Computed properties of V6N2O (P-31m)

This crystal was built from Ti6N2O (P-31m) by replacing Ti by V.

How was it computed?
We optimised the atoms and lattice with plane-wave r2SCAN in our DFT code, keeping the symmetry. For comparison we relaxed it with PBEsol (our DFT code).

Computing times, on virtual CPUs of a shared AMD EPYC server
Method | k-points | One run
r2SCAN (our DFT code) | 7×7×7 | 31 s on 1 CPU
PBEsol (our DFT code) | 7×7×7 | 18 s on 1 CPU
r2SCAN+rVV10 (VASP) | 7×7×7 | not given
rMS-RPBEl (VASP) | 7×7×7 | not given
HSE06 (our DFT code) | 7×7×7 | 52 s on 4 CPUs
PBEsol+DMFT (w2dynamics) | 10×10×10 | not given
One run is the wall time to compute the 9-atom cell from scratch, at fixed geometry with those k-points, plus any analysis of its bands, orbitals and charges, which differs between methods. DMFT's k-points and times are for primitive cells, which can have fewer atoms, and one run covers its bands and all the iterations of its loop.

The resistivity is only the part that phonons cause in a perfect, ordered crystal, by the Boltzmann equation with harmonic phonons and no thermal expansion. In tests, half of 74 compounds measured 1.1 to 2 times r2SCAN's value, or 1.2 to 2.1 times PBEsol's, in part from their defects. A quarter measured more, carbides often several times as much, and a few about a third less than was computed. Oxides are less sure: in IrO₂, both functionals give only about a quarter of a clean crystal's value. With a mean free path under about 3 nm a real metal's resistivity begins to saturate. That is left out, and may be why PBEsol puts titanium's and vanadium's about 25% high. Vanadium's is 60% high in r2SCAN, which makes its coupling too strong. The mean over directions is the inverse of the mean conductivity, and is near a polycrystal's value.

Where are the atoms?
data_V6N2O
_symmetry_space_group_name_H-M 'P-31m'
_symmetry_Int_Tables_number 162
_cell_length_a 4.936
_cell_length_b 4.936
_cell_length_c 4.457
_cell_angle_alpha 90
_cell_angle_beta 90
_cell_angle_gamma 120
loop_
_atom_site_label
_atom_site_fract_x
_atom_site_fract_y
_atom_site_fract_z
N1 0.3333 0.6667 0
O1 0 0 0
V1 0 0.3406 0.2581

What is known of its stability?
At 0 K, r2SCAN finds no imaginary vibration in a supercell of 108 atoms.

What does the calculation predict?
Formation energy (eV/atom): r2SCAN gives −1.109, PBEsol gives −1.114
Volume per atom (Å³): r2SCAN gives 10.45, PBEsol gives 10.31
Resistivity from phonons at 300 K (mean over directions), in μΩ cm: r2SCAN gives 31.1, PBEsol gives 20.2
Bulk modulus (GPa): PBEsol gives 249

It has no band gap in r2SCAN, and the states at the Fermi level are mainly V d. It has none in HSE06 either. Dynamical mean-field theory (PBEsol+DMFT in w2dynamics; U = 5.8 eV and J = 0.64 eV on V d; a static U of 6 eV on N p and 8 eV on O p) describes the paramagnet at 600 K. Such results depend on U and J, and some true Mott insulators stay metals. The paramagnet is a Fermi liquid. It has a mass enhancement of 1.4 and no large unscreened d moment.